Crystal record: Al2B3N4As (Cm)

The starting structure is that of BN (F-43m), with 1/5 of the N replaced by As and 2/5 of the B replaced by Al in one ordered arrangement.

The geometry is from PBEsol (VASP, 520 eV cutoff) under symmetry constraints. Values from the machine-learned potential PET-OMAD-S follow a separate relaxation.

Computing times, on virtual CPUs of a shared server
Method | k-points | One run
PBEsol (VASP) | 11×11×11 | 3.8 min on 2 CPUs
PET-OMAD-S | n/a | under 1 s on 1 CPU
One run is the wall time to compute the 10-atom cell from scratch, at fixed geometry with those k-points, plus any analysis of its bands, orbitals and charges, which differs between methods.

A machine-learned potential finds that this structure, once disturbed, distorts and gains at least 187 meV per atom. The density of states is a broadened average over interpolated bands, and can be 20% or more from the value at the Fermi level itself.

data_Al2B3N4As
_symmetry_space_group_name_H-M 'Cm'
_symmetry_Int_Tables_number 8
_cell_length_a 9.182
_cell_length_b 2.898
_cell_length_c 7.397
_cell_angle_alpha 90
_cell_angle_beta 114.04
_cell_angle_gamma 90
loop_
_atom_site_label
_atom_site_fract_x
_atom_site_fract_y
_atom_site_fract_z
B1 0.1523 0 0.7157
B2 0.3922 0 0.5926
B3 0.6032 0 0.4107
N1 0.9785 0 0.7046
N2 0.1977 0 0.5355
N3 0.4304 0 0.4022
N4 0.6071 0 0.206
Al1 0.0494 0 0.0139
Al2 0.8213 0 0.2561
As1 0.7678 0 0.9128

At 0 K, PET-OMAD-S finds almost no stiffness against one strain.

Property | PBEsol | PET-OMAD-S
Formation energy (eV/atom) | −0.685 | −0.690
Volume per atom (Å³) | 8.99 | 9.01
Density of states at E_F (states/eV per atom) | 0.08 | n/a

It has no band gap in PBEsol.